HfWC (Pnma)

HfWC was derived from HfMoC (Pnma; itself made from Nb2C by substitution) by replacing Mo by W.

The geometry is from PBE (GPAW, 550 eV cutoff) under symmetry constraints. Values from the machine-learned potential MACE-MPA-0 and PBEsol (VASP) follow a separate relaxation.

Computing times, on virtual CPUs of a shared server
Method | k-points | One run
PBE (GPAW) | 3×10×7 | 2.1 min on 6 CPUs
PBEsol (VASP) | 3×10×7 | not given
r2SCAN (VASP) | 3×10×7 | not given
MACE-MPA-0 | n/a | under 1 s on 1 CPU
One run is the wall time to compute the 12-atom cell from scratch, at fixed geometry with those k-points, plus any analysis of its bands, orbitals and charges, which differs between methods.

The density of states is a broadened average over interpolated bands, and can be 20% or more from the value at the Fermi level itself. The formation energy's elemental references include diamond-cubic C.

Property | Method and value
Formation energy (eV/atom) | PBE gives −0.404, MACE-MPA-0 gives −0.403, PBEsol gives −0.439
Volume per atom (Å³) | PBE gives 14.17, MACE-MPA-0 gives 13.89, PBEsol gives 13.74
Bulk modulus (GPa) | MACE-MPA-0 gives 221
Density of states within 0.4 eV of E_F (states/eV per atom) | PBE gives 0.42, PBEsol gives 0.41

It has no band gap in PBE, and the states at the Fermi level are mainly W d and Hf d.

At 0 K, MACE-MPA-0 finds no imaginary vibration in a supercell of 48 atoms.

The crystal is orthorhombic (Pnma). Its primitive cell in extended XYZ format, in Å:
12
Lattice="11.0623 0 0 0 3.124 0 0 0 4.9208" pbc="T T T"
C 4.236 0.781 0.018
C 6.826 2.343 4.903
C 9.768 0.781 2.443
C 1.295 2.343 2.478
W 5.989 0.781 3.708
W 0.458 0.781 3.673
W 5.074 2.343 1.213
W 10.605 2.343 1.248
Hf 3.276 2.343 3.641
Hf 7.786 0.781 1.28
Hf 8.807 2.343 3.741
Hf 2.255 0.781 1.18